Relaxed structures: W2Mo2STe7

A uniaxial stress strained W2Mo2STe7 along [100]. Positive strain is tensile. Indices refer to the conventional cell of the ordered crystal (Pm). The atoms and the rest of the lattice relaxed, so that the only stress is the imposed one.

W2Mo2STe7 (Pm), -2% uniaxial strain along [100], relaxed in rev-vdW-DF2 (VASP):
{"group": "Pm", "cell": {"a": 5.915, "b": 3.504, "c": 14.065, "beta": 90.17}, "sites": [["Mo", "1b", 0.1648, 0.5, 0.7486], ["Mo", "1b", 0.8236, 0.5, 0.2558], ["S", "1a", 0.6714, 0, 0.3599], ["Te", "1a", 0.3292, 0, 0.8801], ["Te", "1a", 0.3294, 0, 0.6178], ["Te", "1a", 0.6715, 0, 0.1198], ["Te", "1b", 0.1679, 0.5, 0.1279], ["Te", "1b", 0.1691, 0.5, 0.3863], ["Te", "1b", 0.8278, 0.5, 0.617], ["Te", "1b", 0.832, 0.5, 0.8804], ["W", "1a", 0.3477, 0, 0.2569], ["W", "1a", 0.6654, 0, 0.7493]]}

W2Mo2STe7 (Pm), -1% uniaxial strain along [100], relaxed in rev-vdW-DF2 (VASP):
{"group": "Pm", "cell": {"a": 5.975, "b": 3.497, "c": 14.035, "beta": 90.16}, "sites": [["Mo", "1b", 0.1652, 0.5, 0.7485], ["Mo", "1b", 0.8226, 0.5, 0.2559], ["S", "1a", 0.6699, 0, 0.3601], ["Te", "1a", 0.3304, 0, 0.88], ["Te", "1a", 0.3309, 0, 0.6178], ["Te", "1a", 0.6706, 0, 0.1198], ["Te", "1b", 0.1668, 0.5, 0.1283], ["Te", "1b", 0.1678, 0.5, 0.3861], ["Te", "1b", 0.8291, 0.5, 0.6171], ["Te", "1b", 0.8333, 0.5, 0.8802], ["W", "1a", 0.3481, 0, 0.257], ["W", "1a", 0.6655, 0, 0.7493]]}

W2Mo2STe7 (Pm), +1% uniaxial strain along [100], relaxed in rev-vdW-DF2 (VASP):
{"group": "Pm", "cell": {"a": 6.096, "b": 3.483, "c": 13.976, "beta": 90.13}, "sites": [["Mo", "1b", 0.1662, 0.5, 0.7483], ["Mo", "1b", 0.8204, 0.5, 0.2559], ["S", "1a", 0.667, 0, 0.3602], ["Te", "1a", 0.3328, 0, 0.8797], ["Te", "1a", 0.3338, 0, 0.6178], ["Te", "1a", 0.6682, 0, 0.1197], ["Te", "1b", 0.1646, 0.5, 0.129], ["Te", "1b", 0.1652, 0.5, 0.3857], ["Te", "1b", 0.8317, 0.5, 0.6174], ["Te", "1b", 0.8358, 0.5, 0.8798], ["W", "1a", 0.3488, 0, 0.2571], ["W", "1a", 0.6657, 0, 0.7493]]}

W2Mo2STe7 (Pm), +2% uniaxial strain along [100], relaxed in rev-vdW-DF2 (VASP):
{"group": "Pm", "cell": {"a": 6.156, "b": 3.477, "c": 13.944, "beta": 90.13}, "sites": [["Mo", "1b", 0.1664, 0.5, 0.7482], ["Mo", "1b", 0.8196, 0.5, 0.2559], ["S", "1a", 0.6659, 0, 0.3603], ["Te", "1a", 0.3338, 0, 0.8796], ["Te", "1a", 0.3349, 0, 0.6178], ["Te", "1a", 0.6672, 0, 0.1197], ["Te", "1b", 0.1638, 0.5, 0.1293], ["Te", "1b", 0.1643, 0.5, 0.3855], ["Te", "1b", 0.8325, 0.5, 0.6175], ["Te", "1b", 0.8367, 0.5, 0.8796], ["W", "1a", 0.3493, 0, 0.2572], ["W", "1a", 0.6656, 0, 0.7492]]}

W2Mo2STe7 (Pm), +2% uniaxial strain along [100], other dimensions held, relaxed in rev-vdW-DF2 (VASP):
{"group": "Pm", "cell": {"a": 6.156, "b": 3.489, "c": 14.008, "beta": 90.16}, "sites": [["Mo", "1b", 0.1663, 0.5, 0.7483], ["Mo", "1b", 0.8195, 0.5, 0.2558], ["S", "1a", 0.6663, 0, 0.3596], ["Te", "1a", 0.3336, 0, 0.879], ["Te", "1a", 0.3343, 0, 0.6186], ["Te", "1a", 0.6673, 0, 0.1202], ["Te", "1b", 0.164, 0.5, 0.13], ["Te", "1b", 0.1647, 0.5, 0.3848], ["Te", "1b", 0.8322, 0.5, 0.6183], ["Te", "1b", 0.8364, 0.5, 0.879], ["W", "1a", 0.3495, 0, 0.2572], ["W", "1a", 0.6656, 0, 0.7493]]}
